Relaxed structures: Cs2NaUCl6

The amount of Se in Cs2NaUCl6 was varied, by putting it in place of one Cl atom in cells of 40 and 10 atoms. In each cell the atoms and the lattice relaxed.

Cs2NaUCl6 (Fm-3m), spin-polarized, relaxed in PBEsol (our DFT code):
{"group": "Fm-3m", "cell": {"a": 10.846}, "sites": [["Cl", "24e", 0, 0, 0.2508], ["Cs", "8c", 0.25, 0.25, 0.25], ["Na", "4a", 0, 0, 0], ["U", "4b", 0, 0, 0.5]]}

Cs2NaUCl6 (Fm-3m), spin-polarized, relaxed in r2SCAN (our DFT code):
{"group": "Fm-3m", "cell": {"a": 10.96}, "sites": [["Cl", "24e", 0, 0, 0.2498], ["Cs", "8c", 0.25, 0.25, 0.25], ["Na", "4a", 0, 0, 0], ["U", "4b", 0, 0, 0.5]]}

Cs2NaUCl6 (Fm-3m), spin-polarized, relaxed in mBEEF (VASP):
{"group": "Fm-3m", "cell": {"a": 10.995}, "sites": [["Cl", "24e", 0, 0, 0.2506], ["Cs", "8c", 0.25, 0.25, 0.25], ["Na", "4a", 0, 0, 0], ["U", "4b", 0, 0, 0.5]]}

Cs2NaUCl6 (Fm-3m), spin-polarized, relaxed in HSE06 (VASP):
{"group": "Fm-3m", "cell": {"a": 11.041}, "sites": [["Cl", "24e", 0, 0, 0.2517], ["Cs", "8c", 0.25, 0.25, 0.25], ["Na", "4a", 0, 0, 0], ["U", "4b", 0, 0, 0.5]]}

Se substituting for Cl in Cs2NaUCl6 (Fm-3m), 16.7% Se, spin-polarized, relaxed in PBEsol (our DFT code):
10
Lattice="0 5.3766 5.3766 5.4947 0 5.3766 5.4947 5.3766 0" pbc="T T T"
Cs 2.728 2.688 2.688
Cl 5.536 5.377 2.736
Cl 5.536 2.736 5.377
Se 2.828 5.377 5.377
U 5.425 5.377 5.377
Cl 8.124 5.377 5.377
Na 10.97 5.377 5.377
Cl 5.536 8.017 5.377
Cl 5.536 5.377 8.017
Cs 8.223 8.065 8.065

Se substituting for Cl in Cs2NaUCl6 (Fm-3m), 16.7% Se, spin-polarized, relaxed in r2SCAN (our DFT code):
10
Lattice="0 5.4417 5.4417 5.5411 0 5.4417 5.5411 5.4417 0" pbc="T T T"
Cs 2.748 2.721 2.721
Cl 5.594 5.442 2.758
Cl 5.594 2.758 5.442
Se 2.838 5.442 5.442
U 5.452 5.442 5.442
Cl 8.203 5.442 5.442
Na 11.045 5.442 5.442
Cl 5.594 8.126 5.442
Cl 5.594 5.442 8.126
Cs 8.289 8.163 8.163

Se substituting for Cl in Cs2NaUCl6 (Fm-3m), 16.7% Se, spin-polarized, relaxed in mBEEF (VASP):
10
Lattice="0 5.4629 5.4629 5.557 0 5.4629 5.557 5.4629 0" pbc="T T T"
Cs 2.781 2.731 2.731
Cl 5.582 5.463 2.781
Cl 5.582 2.781 5.463
Na 0.004 5.463 5.463
Se 2.881 5.463 5.463
U 5.472 5.463 5.463
Cl 8.208 5.463 5.463
Cl 5.582 8.144 5.463
Cl 5.582 5.463 8.144
Cs 8.338 8.194 8.194

Se substituting for Cl in Cs2NaUCl6 (Fm-3m), 16.7% Se, spin-polarized, relaxed in HSE06 (VASP):
10
Lattice="0 5.4616 5.4616 5.5958 0 5.4616 5.5958 5.4616 0" pbc="T T T"
Cs 2.785 2.731 2.731
Cl 5.637 5.462 2.797
Cl 5.637 2.797 5.462
Na 0.014 5.462 5.462
Se 2.902 5.462 5.462
U 5.497 5.462 5.462
Cl 8.233 5.462 5.462
Cl 5.637 8.126 5.462
Cl 5.637 5.462 8.126
Cs 8.381 8.192 8.192
